Computed properties of Nb4W2Si3Ge (Cm)

Nb4W2Si3Ge was built from Nb2WSi2 (P4/mbm) by replacing 25% of the Si by Ge in an ordered pattern, then rearranging the Ge and Si atoms into a pattern of space group Cm.

r2SCAN: meta-GGA DFT (our DFT code), gave the structure
HSE06: hybrid DFT (our DFT code), at the r2SCAN geometry
PBEsol: plane-wave DFT (our DFT code), relaxed for itself

Computing times, on virtual CPUs of a shared AMD EPYC server
Method | k-points | One run
r2SCAN (our DFT code) | 6×6×6 | 1.7 min on 4 CPUs
r2SCAN (GPAW) | 6×6×6 | not given
PBEsol (our DFT code) | 6×6×6 | 3 min on 2 CPUs
r2SCAN+SOC (our DFT code) | 6×6×6 | 6.4 min on 8 CPUs
HSE06 (our DFT code) | 6×6×6 | 7.3 min on 16 CPUs
HISS (our DFT code) | 6×6×6 | 4.8 min on 16 CPUs
One run is the wall time to compute the 20-atom cell from scratch, at fixed geometry with those k-points, plus any analysis of its bands, orbitals and charges, which differs between methods.

HSE06 tends to make a metal's bands too wide and its moments too large, so a GGA is often nearer to measurement. The density of states is a broadened average over interpolated bands, and can be 20% or more from the value at the Fermi level itself. The k-mesh alone can make changes of about 3% in the density of states, so its trend here is hardly resolved.

Monoclinic, Cm (No. 8), with a = 13.219 Å, b = 7.094 Å, c = 9.348 Å, β = 135.0°
Ge 2a (0.8658, 0, 0.367), 2a (0.4993, 0, 0.130)
Si 2a (0.3699, 0, 0.370), 2a (0.6280, 0, 0.628), 2a (0.1329, 0, 0.634), 2a (0.9978, 0, 0.129), 2a (0.9978, 0, 0.867), 2a (0.4994, 0, 0.867)
Nb 4b (0.1666, 0.243, 0.165), 4b (0.3281, 0.253, 0.826), 4b (0.0012, 0.248, 0.333), 4b (0.0011, 0.252, 0.672)
W 2a (0.2470, 0, 0.998), 2a (0.7475, 0, 0.995), 2a (0.7497, 0, 0.504), 2a (0.2495, 0, 0.499)

Formation energy (eV/atom): r2SCAN gives −0.458, PBEsol gives −0.487
Volume per atom (Å³): r2SCAN gives 15.50, PBEsol gives 15.27
Density of states within 0.4 eV of E_F (states/eV per atom): r2SCAN gives 0.55, HSE06 gives 0.46, PBEsol gives 0.60

It has no band gap in r2SCAN, and the states at the Fermi level are mainly Nb d and W d. It has none in HSE06 or HISS either.

At 0 K, the machine-learned potential PET-MAD-S 1.6 finds no imaginary vibration at the zone centre.